Crystal record: Cr4Sb2O9 (Pbam)

The starting structure is that of Bi2Fe4O9 (Pbam), with Fe replaced by Cr, and Bi replaced by Sb.

Method
VASP relaxed the atoms and the lattice in PBE+U, with PBE PAW potentials (O, Cr_pv, Sb), a 520 eV cutoff, Gaussian smearing of 0.05 eV, U = 3.7 eV on Cr d and 3×3×4 k-points along the computed cell's own vectors. r2SCAN was run once at that geometry, with no U, from the same starting spins. Its potential for Cr has the 3p shell in the core. The spins are collinear and spin–orbit coupling is left out, so no moment has an orbital part. An atom's moment is the part within a sphere round it, so the atoms' moments needn't add up to the cell's. In a test, such moments on V to Ni lay typically 0.2 to 0.4 μB from measured ordered moments. In a test, a search of spin orders like the one below ended with antiparallel spins for three in four known antiferromagnets, and with parallel ones for seven in eight ferromagnets.

Computing times, on virtual CPUs of a shared Intel Xeon server
Method | k-points | Work | Runs | Total CPU time
PBE+U (VASP) | 3×3×4 | 1 cell of 30 atoms, relaxed | 8 | 6.3 h
r2SCAN (VASP) | 3×3×4 | 1 cell of 30 atoms, fixed geometry | 1 | 50 min
A total includes any relaxation, mostly from another method's geometry, and further runs for band edges, spin states, other properties or references, whose cells and meshes can differ.

The PBE+U formation energy is against the pure elements, each relaxed by the same method but with no U on Cr. It includes the fitted corrections of Wang et al. (2021) that the Materials Project uses: −0.687 eV for each O and −1.999 eV for each Cr. In a test on known compounds, such values lay typically 0.05 eV per atom from measured enthalpies, and over 0.18 in one case of ten. It doesn't show whether the crystal is stable against other compounds.

Results
Net spin moment of the 30-atom cell: PBE+U gives 24.00 μB, r2SCAN gives 24.00 μB
Formation energy: PBE+U gives −2.015 eV/atom
Volume: PBE+U gives 13.54 Å³ per atom

In PBE+U the state given has parallel spins, and a gap at the computed k-points. Its spins started with sizes of 4 μB on Cr. The crystal was first relaxed from a start with parallel spins, and two other patterns of signs were then tried at that geometry. The first state is the one given. The nearest other had antiparallel spins that cancel, and lay 42 meV per atom of Cr above it. An order that wasn't tried may lie lower. The relaxation kept the symmetry of the atoms and their starting spins. Any distortions of under 0.02 Å were then averaged out.

Structure
The crystal is orthorhombic, Pbam (No. 55), with a = 7.941 Å, b = 8.291 Å, c = 6.172 Å. These and the sites are of the conventional cell, and the computed one has 30 atoms.

Element | Site | Position | Spin moment in PBE+U (μB) | Spin moment in r2SCAN (μB)
O | 2b | 0, 0, 1/2 | −0.26 | −0.20
O | 8i | 0.3483, 0.1946, 0.2365 | −0.04 | 0.00
O | 4h | 0.1182, 0.3881, 1/2 | −0.07 | −0.04
O | 4g | 0.1418, 0.4154, 0 | −0.03 | −0.01
Cr | 4f | 0, 1/2, 0.2538 | 2.96 | 2.91
Cr | 4h | 0.3528, 0.3304, 1/2 | 3.08 | 2.97
Sb | 4g | 0.1757, 0.1704, 0 | 0.03 | 0.04